Computed properties of RhPtAs (F-43m)

This crystal was derived from RhNiAs (F-43m) by replacing Ni by Pt.

How was it computed?
Structure relaxed by PBEsol in our DFT code.

Computing times, on virtual CPUs of a shared AMD EPYC server
Method | k-points | One run
PBEsol (our DFT code) | 12×12×12 | 22 s on 1 CPU
r2SCAN (our DFT code) | 12×12×12 | 32 s on 1 CPU
HSE06 (our DFT code) | 10×10×10 | 41 s on 4 CPUs
HSEsol+SOC (our DFT code) | 10×10×10 | 68 s on 16 CPUs
RPA@r2SCAN (VASP) | n/a | not given
PBEsol+DMFT (w2dynamics) | 18×18×18 | not given
One run is the wall time to compute the 3-atom cell from scratch, at fixed geometry with those k-points, plus any analysis of its bands, orbitals and charges, which differs between methods. The RPA's time for a cell covers about twenty starts of its program, on the primitive cell and several k-meshes, which count as one run. DMFT's k-points and times are for primitive cells, which can have fewer atoms, and one run covers its bands and all the iterations of its loop.

The plasma energy is the unscreened one, from the bands' slopes on the Fermi surface, which was sampled on a fine grid of its own, and not on the k-mesh. It is not the plasmon's energy, which is shifted by transitions between bands. Among metals that have been measured, Drude fits to optical data mostly come within 10% of such values for simple and noble metals. They are up to about 40% lower for transition metals and their compounds, and lower still for strongly correlated ones. Spin-orbit coupling can matter with Pt: in tests on metals with 5d elements, it lowered the plasma energy by 5% typically and 17% at most. The product ρλ of resistivity and mean free path follows from the Fermi surface alone, which was sampled on a fine grid of its own, and not on the k-mesh. It assumes one mean free path λ for all electrons, and gives neither ρ nor λ by itself. The smaller it is, the less resistivity a thin film's or wire's surfaces add. As a guide to real films it is rough: among metals that have been measured, fits to resistivity against thickness match it for some, and are larger for most, at times tenfold. Spin-orbit coupling can matter with Pt: in tests on W and Pt, it raised ρλ by 10 to 25%.

Where are the atoms?
The crystal is cubic (F-43m). Its primitive cell in JSON:
{"lattice_angstrom": [[0.0, 2.8779, 2.8779], [2.8779, 0.0, 2.8779], [2.8779, 2.8779, 0.0]], "species": ["Pt", "As", "Rh"], "fractional": [[0.0, 0.0, 0.0], [0.75, 0.75, 0.75], [0.5, 0.5, 0.5]]}

What does the calculation predict?
Property | PBEsol
Formation energy (eV/atom) | −0.286
Volume per atom (Å³) | 15.89
Drude plasma energy (mean over directions), in eV | 4.23
Resistivity times mean free path, ρλ (mean over directions), in 10⁻¹⁶ Ω m² | 13.4

It has no band gap in PBEsol, and the states at the Fermi level are mainly Rh d and Pt d. It has none in HSE06 or HSEsol+SOC either. Dynamical mean-field theory (PBEsol+DMFT in w2dynamics; U = 4.5 eV and J = 0.67 eV on Rh d; a static U of 2 eV on As p) describes the paramagnet at 600 K. Such results depend on U and J, and some true Mott insulators stay metals. The paramagnet is a Fermi liquid. It has a mass enhancement of 1.1 and no large unscreened d moment.

What is known of its stability?
At 0 K, PBEsol finds almost no stiffness against one strain. The RPA's numerical error is about 5 meV per atom in a crystal with a clear gap and 15 in one without, or at times three times that, so it doesn't resolve smaller differences. In RPA@r2SCAN (VASP), at the PBEsol geometry and so with some strain energy, this crystal's formation energy from the elements is −0.281 eV/atom.